Computed properties of MnFePd6 (Fm-3m)

MnFePd6 was modelled from MnFeNi6 (Fm-3m; itself made from Ni3Fe by substitution) by replacing Ni by Pd.

GPAW relaxed the cell in PBEsol, with GPAW's PBE PAW data sets, plane waves to 650 eV, Gaussian smearing of 0.1 eV. A copy was also relaxed with the machine-learned potential PET-OMat-S.

Computing times, on virtual CPUs of a shared server
Method | k-points | One run
PBEsol (GPAW) | 10×10×10 | 5.3 min on 8 CPUs
PET-OMat-S | n/a | under 1 s on 1 CPU
One run is the wall time to compute the 8-atom cell from scratch, at fixed geometry with those k-points, plus any analysis of its bands, orbitals and charges, which differs between methods.

The density of states is a broadened average over interpolated bands, and can be 20% or more from the value at the Fermi level itself. The formation energy's elemental references include antiferromagnetic fcc Mn. Bulk MnFePd6 was computed with parallel spins. At its relaxed geometry under PBEsol, one antiparallel start ends about 160 meV per magnetic atom higher, and no other order was tried.

The crystal is cubic (Fm-3m). Its primitive cell in JSON:
{"lattice_angstrom": [[0.0, 3.8429, 3.8429], [3.8429, 0.0, 3.8429], [3.8429, 3.8429, 0.0]], "species": ["Mn", "Fe", "Pd", "Pd", "Pd", "Pd", "Pd", "Pd"], "fractional": [[0.0, 0.0, 0.0], [0.5, 0.5, 0.5], [0.5, 0.0, 0.0], [0.0, 0.0, 0.5], [0.0, 0.5, 0.0], [0.0, 0.5, 0.5], [0.5, 0.5, 0.0], [0.5, 0.0, 0.5]]}

Property | PBEsol | PET-OMat-S
Formation energy (eV/atom) | −0.137 | −0.183
Spin moment per atom (μB) | 1.08 | n/a
Volume per atom (Å³) | 14.19 | 14.87
Bulk modulus (GPa) | n/a | 153
Density of states at E_F (states/eV per atom) | 0.81 | n/a

It has no band gap in PBEsol, and the states at the Fermi level are mainly Pd d.

At 0 K, PET-OMat-S finds no imaginary vibration in a supercell of 64 atoms.